Relaxed structures: Ni3Se4O10Cl2

One point defect at a time was put into Ni3Se4O10Cl2: O vacancy (site 1 of 3); Se-on-Cl antisite; Ni vacancy (site 2 of 2). The perfect cell has 38 atoms. Its lattice was held, and the atoms relaxed.

Ni3Se4O10Cl2 (C2/m), spin-polarized, not the ground state, relaxed in r2SCAN:
{"group": "C2/m", "cell": {"a": 7.254, "b": 13.786, "c": 5.753, "beta": 106.71}, "sites": [["Cl", "4i", 0.2011, 0, 0.7425], ["Ni", "2a", 0, 0, 0], ["Ni", "4h", 0, 0.1267, 0.5], ["O", "4h", 0, 0.3881, 0.5], ["O", "8j", 0.1397, 0.1094, 0.2346], ["O", "8j", 0.1849, 0.223, 0.7107], ["Se", "8j", 0.1519, 0.3381, 0.7774]]}

A neutral O vacancy (site 1 of 3) in Ni3Se4O10Cl2 (C2/m), 38-atom cell, spin-polarized, not the ground state, relaxed in r2SCAN:
37
Lattice="7.2541 0 -0.012 3.627 6.8931 -0.006 -3.2903 0 11.0252" pbc="T T T"
Ni 3.661 6.875 0.003
Se 2.165 2.225 1.222
O 0.643 1.492 1.291
O 4.371 5.441 1.438
Cl 9.014 6.886 1.386
O 5.55 3.079 1.543
Se 5.924 4.717 1.45
O 1.807 3.805 1.621
Ni 6.431 1.737 2.744
O 2.804 1.505 2.75
Ni 2.804 5.151 2.75
O 7.313 3.079 3.946
O 3.802 3.805 3.879
Se 6.939 4.717 4.038
O 8.492 5.441 4.051
Cl 3.849 6.886 4.103
O 4.966 1.492 4.21
Se 3.444 2.225 4.279
Ni 9.202 6.875 5.486
Se 0.487 2.264 6.744
Se 4.15 4.663 6.722
O -1.021 1.484 6.809
O 2.593 5.352 6.762
Cl 7.344 6.879 6.912
O 3.823 3.068 7.067
O 0.097 3.827 7.156
O 1.159 1.56 8.263
Ni 4.786 1.735 8.257
Ni 1.159 5.136 8.263
O 4.786 5.353 8.257
O 5.749 3.068 9.446
O 2.222 3.827 9.37
Cl 2.228 6.879 9.602
O 3.34 1.484 9.717
Se 1.832 2.264 9.782
Se 5.423 4.663 9.792
O 6.98 5.352 9.752

A neutral O vacancy (site 1 of 3) in Ni3Se4O10Cl2 (C2/m), 38-atom cell, spin-polarized, not the ground state, relaxed in PBEsol:
37
Lattice="7.3094 0 0.0066 3.6547 6.8379 0.0033 -3.2876 0 10.8181" pbc="T T T"
Ni 3.691 6.816 0.015
Se 2.166 2.21 1.172
O 0.63 1.476 1.272
Se 5.962 4.688 1.416
O 4.385 5.394 1.414
Cl 9.133 6.832 1.4
O 5.614 3.029 1.494
O 1.817 3.81 1.571
O 2.833 1.494 2.708
Ni 6.487 1.719 2.711
Ni 2.833 5.12 2.708
O 3.848 3.81 3.845
O 7.36 3.029 3.928
Se 7.013 4.688 4.006
O 8.59 5.394 4.008
Cl 3.842 6.832 4.023
O 5.036 1.476 4.144
Se 3.499 2.21 4.243
Ni 9.284 6.816 5.407
Se 0.489 2.25 6.594
Se 4.184 4.63 6.578
O 2.601 5.299 6.639
O -1.034 1.464 6.684
Cl 7.463 6.822 6.825
O 3.882 3.011 6.911
O 0.104 3.828 7.007
O 1.189 1.547 8.117
Ni 4.844 1.708 8.12
Ni 1.189 5.1 8.117
O 4.844 5.315 8.12
O 2.274 3.828 9.227
O 5.805 3.011 9.329
Cl 2.224 6.822 9.415
O 3.412 1.464 9.549
Se 1.889 2.25 9.64
O 7.086 5.299 9.601
Se 5.504 4.63 9.662

A neutral O vacancy (site 1 of 3) in Ni3Se4O10Cl2 (C2/m), 38-atom cell, spin-polarized, not the ground state, relaxed in HSE06:
37
Lattice="7.3513 0 -0.0639 3.6757 6.9353 -0.0319 -3.4132 0 11.089" pbc="T T T"
Ni 3.715 6.921 -0.025
Se 2.168 2.222 1.224
O 0.655 1.501 1.309
Cl 9.165 6.923 1.305
Se 5.993 4.753 1.448
O 5.64 3.122 1.509
O 4.453 5.472 1.462
O 1.839 3.801 1.602
O 2.822 1.53 2.74
Ni 6.498 1.757 2.708
Ni 2.822 5.158 2.74
O 7.356 3.122 3.908
O 3.805 3.801 3.879
Se 7.003 4.753 3.969
O 8.543 5.472 3.955
Cl 3.831 6.923 4.112
O 4.989 1.501 4.171
Se 3.476 2.222 4.256
Ni 9.281 6.921 5.442
Se 4.136 4.706 6.732
Se 0.423 2.265 6.783
O 2.59 5.387 6.79
O -1.078 1.502 6.865
Cl 7.421 6.921 6.867
O 3.836 3.114 7.061
O 0.064 3.827 7.18
O 1.116 1.585 8.285
Ni 4.791 1.77 8.253
Ni 1.116 5.15 8.285
O 4.791 5.369 8.253
O 5.747 3.114 9.445
O 2.168 3.827 9.39
Cl 2.162 6.921 9.639
O 3.309 1.502 9.704
O 6.993 5.387 9.716
Se 1.808 2.265 9.786
Se 5.447 4.706 9.773

A neutral Se-on-Cl antisite in Ni3Se4O10Cl2 (C2/m), 38-atom cell, spin-polarized, not the ground state, relaxed in r2SCAN:
38
Lattice="7.2541 0 -0.012 3.627 6.8931 -0.006 -3.2903 0 11.0252" pbc="T T T"
Se 2.175 2.233 1.234
Se 5.802 4.66 1.228
O 0.64 1.512 1.264
O 4.267 5.381 1.258
Cl 5.364 0 1.37
O 5.449 3.08 1.6
O 1.822 3.813 1.606
O 2.752 1.506 2.788
Ni 6.463 1.733 2.764
Ni 2.836 5.16 2.77
O 6.379 5.387 2.782
O 7.412 3.123 3.924
O 3.785 3.77 3.93
Se 0.263 0 4.152
O 4.975 1.471 4.232
O 8.602 5.423 4.226
Se 3.429 2.19 4.305
Se 7.056 4.703 4.299
Ni 5.602 0 5.509
Se 0.522 2.238 6.717
Se 4.149 4.656 6.711
O -1.017 1.5 6.778
O 2.61 5.393 6.772
Cl 3.739 0 6.906
O 3.776 3.077 7.1
O 0.149 3.816 7.106
O 1.155 1.539 8.247
Ni 4.791 1.753 8.25
O 4.782 5.354 8.241
Ni 1.164 5.14 8.256
O 5.787 3.075 9.401
O 2.16 3.818 9.407
Cl -1.404 0 9.583
O 3.339 1.506 9.701
O 6.967 5.387 9.695
Se 1.809 2.231 9.775
Se 5.436 4.662 9.769
Ni -3.284 0 11.014

A neutral Se-on-Cl antisite in Ni3Se4O10Cl2 (C2/m), 38-atom cell, spin-polarized, not the ground state, relaxed in PBEsol:
38
Lattice="7.3094 0 0.0066 3.6547 6.8379 0.0033 -3.2876 0 10.8181" pbc="T T T"
Se 2.174 2.212 1.179
Se 5.829 4.626 1.182
O 0.62 1.493 1.253
O 4.275 5.345 1.256
Cl 5.462 0 1.392
O 5.495 3.024 1.539
O 1.841 3.813 1.536
O 2.792 1.5 2.736
Ni 6.526 1.705 2.731
Ni 2.871 5.133 2.727
O 6.447 5.338 2.74
O 7.484 3.052 3.902
O 3.829 3.786 3.899
Se 0.215 0 4.071
O 5.047 1.468 4.169
O 8.702 5.37 4.172
Se 3.481 2.181 4.262
Se 7.136 4.657 4.266
Ni 5.655 0 5.432
Se 0.53 2.211 6.563
Se 4.184 4.627 6.567
O -1.032 1.488 6.656
O 2.623 5.35 6.659
Cl 3.819 0 6.808
O 3.83 3.024 6.946
O 0.175 3.813 6.943
O 1.182 1.521 8.106
Ni 4.845 1.732 8.113
Ni 1.191 5.106 8.109
O 4.836 5.316 8.109
O 5.851 3.019 9.277
O 2.196 3.819 9.274
Cl -1.44 0 9.39
O 3.413 1.496 9.538
O 7.067 5.342 9.541
Se 1.861 2.211 9.637
Se 5.516 4.627 9.641
Ni -3.282 0 10.81

A neutral Ni vacancy (site 2 of 2) in Ni3Se4O10Cl2 (C2/m), 38-atom cell, spin-polarized, not the ground state, relaxed in r2SCAN:
37
Lattice="7.2541 0 -0.012 3.627 6.8931 -0.006 -3.2903 0 11.0252" pbc="T T T"
Ni 7.263 0.068 0.021
O 0.785 1.634 1.102
Se 2.286 2.294 1.226
Se 5.683 4.573 1.224
O 5.287 3.016 1.399
O 4.174 5.442 1.406
Cl 9.056 6.785 1.48
O 1.858 3.897 1.732
O 6.431 5.172 2.744
O 2.804 1.508 2.75
Ni 2.804 5.207 2.75
O 3.751 3.897 3.768
Cl 3.807 6.785 4.008
O 7.576 3.016 4.09
O 8.688 5.442 4.083
Se 3.323 2.294 4.275
Se 7.18 4.573 4.265
O 4.824 1.634 4.399
Ni 5.6 0.068 5.468
Se 0.523 2.212 6.733
Se 4.14 4.659 6.733
O -1.017 1.496 6.809
O 2.612 5.397 6.769
Cl 7.365 6.877 6.909
O 3.765 3.084 7.129
O 0.186 3.8 7.106
O 1.159 1.521 8.263
Ni 4.786 1.747 8.257
Ni 1.159 5.139 8.263
O 4.786 5.366 8.257
O 5.807 3.084 9.385
O 2.132 3.8 9.42
Cl 2.208 6.877 9.604
O 3.336 1.496 9.717
O 6.961 5.397 9.745
Se 1.795 2.212 9.793
Se 5.433 4.659 9.781

A neutral Ni vacancy (site 2 of 2) in Ni3Se4O10Cl2 (C2/m), 38-atom cell, spin-polarized, not the ground state, relaxed in HSE06:
37
Lattice="7.3513 0 -0.0639 3.6757 6.9353 -0.0319 -3.4132 0 11.089" pbc="T T T"
Ni 7.365 0.078 -0.038
O 0.817 1.647 1.106
Se 2.3 2.316 1.224
Se 5.703 4.592 1.212
O 5.322 3.039 1.357
O 4.208 5.448 1.43
Cl 9.2 6.787 1.443
O 1.894 3.919 1.718
O 2.822 1.558 2.74
O 6.498 5.142 2.708
Ni 2.822 5.215 2.74
O 3.751 3.919 3.763
O 8.788 5.448 3.987
Cl 3.796 6.787 3.974
O 7.674 3.039 4.06
Se 7.293 4.592 4.205
Se 3.345 2.316 4.257
O 4.828 1.647 4.375
Ni 5.631 0.078 5.455
Se 4.129 4.712 6.744
Se 0.463 2.221 6.769
O 2.61 5.434 6.794
O -1.067 1.517 6.859
Cl 7.44 6.923 6.869
O 3.787 3.137 7.117
O 0.153 3.806 7.123
O 1.116 1.555 8.285
Ni 4.791 1.783 8.253
Ni 1.116 5.158 8.285
O 4.791 5.394 8.253
O 5.796 3.137 9.388
O 2.079 3.806 9.447
Cl 2.143 6.923 9.636
O 3.298 1.517 9.711
O 6.973 5.434 9.712
Se 1.768 2.221 9.801
Se 5.453 4.712 9.761
